Relaxed structures: Sr2Rh3AgSb4

The amount of Ru in Sr2Rh3AgSb4 was varied, by putting it in place of one Rh atom (4-fold site) in cells of 40 and 20 atoms. In each cell the atoms and the lattice relaxed.

Sr2Rh3AgSb4 (P-4m2), relaxed in PBEsol:
{"group": "P-4m2", "cell": {"a": 4.599, "c": 10.551}, "sites": [["Ag", "1b", 0.5, 0.5, 0], ["Rh", "1a", 0, 0, 0], ["Rh", "2g", 0, 0.5, 0.6178], ["Sb", "1c", 0.5, 0.5, 0.5], ["Sb", "1d", 0, 0, 0.5], ["Sb", "2g", 0, 0.5, 0.8638], ["Sr", "2g", 0, 0.5, 0.2509]]}

Sr2Rh3AgSb4 (P-4m2), relaxed in HSE06:
{"group": "P-4m2", "cell": {"a": 4.636, "c": 10.541}, "sites": [["Ag", "1b", 0.5, 0.5, 0], ["Rh", "1a", 0, 0, 0], ["Rh", "2g", 0, 0.5, 0.6147], ["Sb", "1c", 0.5, 0.5, 0.5], ["Sb", "1d", 0, 0, 0.5], ["Sb", "2g", 0, 0.5, 0.8636], ["Sr", "2g", 0, 0.5, 0.2515]]}

Ru substituting for Rh (4-fold site) in Sr2Rh3AgSb4 (P-4m2), 8.33% Ru, relaxed in r2SCAN:
{"group": "I-4m2", "cell": {"a": 9.308, "c": 21.154}, "sites": [["Ag", "8g", 0.2487, 0.2487, 0], ["Rh", "2b", 0, 0, 0.5], ["Rh", "4f", 0, 0.5, 0.5007], ["Rh", "8i", 0, 0.2498, 0.8078], ["Rh", "8i", 0, 0.2498, 0.3078], ["Ru", "2a", 0, 0, 0], ["Sb", "2c", 0, 0.5, 0.25], ["Sb", "2d", 0, 0.5, 0.75], ["Sb", "4e", 0, 0, 0.2501], ["Sb", "8h", 0.2499, 0.2501, 0.75], ["Sb", "8i", 0, 0.2458, 0.9315], ["Sb", "8i", 0, 0.2493, 0.432], ["Sr", "8i", 0, 0.2503, 0.6251], ["Sr", "8i", 0, 0.2528, 0.126]]}

Ru substituting for Rh (4-fold site) in Sr2Rh3AgSb4 (P-4m2), 8.33% Ru, relaxed in PBEsol:
{"group": "I-4m2", "cell": {"a": 9.213, "c": 21.032}, "sites": [["Ag", "8g", 0.2484, 0.2484, 0], ["Rh", "2b", 0, 0, 0.5], ["Rh", "4f", 0, 0.5, 0.5008], ["Rh", "8i", 0, 0.2499, 0.8086], ["Rh", "8i", 0, 0.2499, 0.3089], ["Ru", "2a", 0, 0, 0], ["Sb", "2c", 0, 0.5, 0.25], ["Sb", "2d", 0, 0.5, 0.75], ["Sb", "4e", 0, 0, 0.2502], ["Sb", "8h", 0.2499, 0.2501, 0.25], ["Sb", "8i", 0, 0.2467, 0.9317], ["Sb", "8i", 0, 0.2494, 0.4324], ["Sr", "8i", 0, 0.2502, 0.6251], ["Sr", "8i", 0, 0.2523, 0.126]]}

Ru substituting for Rh (4-fold site) in Sr2Rh3AgSb4 (P-4m2), 8.33% Ru, relaxed in HSE06:
{"group": "I-4m2", "cell": {"a": 9.29, "c": 20.991}, "sites": [["Ag", "8g", 0.2484, 0.2484, 0], ["Rh", "2b", 0, 0, 0.5], ["Rh", "4f", 0, 0.5, 0.5007], ["Rh", "8i", 0, 0.2494, 0.3071], ["Rh", "8i", 0, 0.2499, 0.8073], ["Ru", "2a", 0, 0, 0], ["Sb", "2c", 0, 0.5, 0.25], ["Sb", "2d", 0, 0.5, 0.75], ["Sb", "4e", 0, 0, 0.2497], ["Sb", "8h", 0.2498, 0.2502, 0.75], ["Sb", "8i", 0, 0.2445, 0.9318], ["Sb", "8i", 0, 0.2484, 0.4325], ["Sr", "8i", 0, 0.2507, 0.6255], ["Sr", "8i", 0, 0.2539, 0.1264]]}

Ru substituting for Rh (4-fold site) in Sr2Rh3AgSb4 (P-4m2), 16.7% Ru, spin-polarized, relaxed in r2SCAN:
{"group": "I-42m", "cell": {"a": 6.559, "c": 21.315}, "sites": [["Ag", "4c", 0, 0.5, 0], ["Rh", "2b", 0, 0, 0.5], ["Rh", "8i", 0.2483, 0.2483, 0.308], ["Ru", "2a", 0, 0, 0], ["Sb", "4d", 0, 0.5, 0.25], ["Sb", "4e", 0, 0, 0.2488], ["Sb", "8i", 0.2477, 0.2477, 0.9314], ["Sr", "8i", 0.2482, 0.2482, 0.6259]]}

Ru substituting for Rh (4-fold site) in Sr2Rh3AgSb4 (P-4m2), 16.7% Ru, spin-polarized, relaxed in PBEsol:
{"group": "I-42m", "cell": {"a": 6.485, "c": 21.203}, "sites": [["Ag", "4c", 0, 0.5, 0], ["Rh", "2b", 0, 0, 0.5], ["Rh", "8i", 0.2477, 0.2477, 0.3092], ["Ru", "2a", 0, 0, 0], ["Sb", "4d", 0, 0.5, 0.25], ["Sb", "4e", 0, 0, 0.2485], ["Sb", "8i", 0.2467, 0.2467, 0.9317], ["Sr", "8i", 0.248, 0.248, 0.6259]]}

Ru substituting for Rh (4-fold site) in Sr2Rh3AgSb4 (P-4m2), 16.7% Ru, spin-polarized, relaxed in HSE06:
{"group": "I-42m", "cell": {"a": 6.542, "c": 21.21}, "sites": [["Ag", "4c", 0, 0.5, 0], ["Rh", "2b", 0, 0, 0.5], ["Rh", "8i", 0.2482, 0.2482, 0.3072], ["Ru", "2a", 0, 0, 0], ["Sb", "4d", 0, 0.5, 0.25], ["Sb", "4e", 0, 0, 0.2486], ["Sb", "8i", 0.2481, 0.2481, 0.9314], ["Sr", "8i", 0.2482, 0.2482, 0.6261]]}
